Crystal record: HfAuZn4 (F-43m)

This crystal was modelled from HfAuCu4 (F-43m) by replacing Cu by Zn.

How was it computed?
The geometry is from r2SCAN (VASP, 500 eV cutoff) under symmetry constraints. Single-point runs followed with the hybrid HSE06 (VASP) and RPA@r2SCAN (VASP). Values from PBEsol (Quantum ESPRESSO) follow a separate relaxation.

Computing times, on virtual CPUs of a shared Intel Xeon server
Method | k-points | One run
r2SCAN (VASP) | 10×10×10 | not given
r2SCAN (GPAW) | 10×10×10 | 3.6 min on 4 CPUs
PBEsol (Quantum ESPRESSO) | 10×10×10 | not given
HSE06 (VASP) | 8×8×8 | not given
RPA@r2SCAN (VASP) | n/a | not given
One run is the wall time to compute the 6-atom cell from scratch, at fixed geometry with those k-points, plus any analysis of its bands, orbitals and charges, which differs between methods. HSE06 (VASP) takes its exact exchange from every second k-point along each axis. The RPA's time for a cell covers about twenty starts of its program, on the primitive cell and several k-meshes, which count as one run.

A machine-learned potential finds that this structure, once disturbed, distorts and gains at least 81 meV per atom. The RPA's numerical error is about 5 meV per atom in a crystal with a clear gap and 15 in one without, or at times three times that, so it doesn't resolve smaller differences. HSE06 tends to make a metal's bands too wide and its moments too large, so a GGA is often nearer to measurement. The density of states is a broadened average over interpolated bands, and can be 20% or more from the value at the Fermi level itself.

Where are the atoms?
The crystal is cubic (F-43m). Its primitive cell in fractional coordinates:
a, b, c = 5.102, 5.102, 5.102 Å; α, β, γ = 60°, 60°, 60°
Zn 0.374 0.8781 0.374
Zn 0.374 0.374 0.8781
Zn 0.374 0.374 0.374
Zn 0.8781 0.374 0.374
Hf 0 0 0
Au 0.75 0.75 0.75

What does the calculation predict?
Method | Formation energy (eV/atom) | Volume per atom (Å³) | Density of states at E_F (states/eV per atom)
r2SCAN | −0.060 | 15.65 | 0.77
HSE06 | n/a | n/a | 0.53
PBEsol | −0.073 | 15.31 | 0.81
RPA@r2SCAN | −0.022 | n/a | n/a

It has no band gap in r2SCAN, and the states at the Fermi level are mainly Hf d and Zn p. It has none in HSE06 either.

What is known of its stability?
At 0 K, the machine-learned potential PET-MAD-S 1.6 finds almost no stiffness against one strain.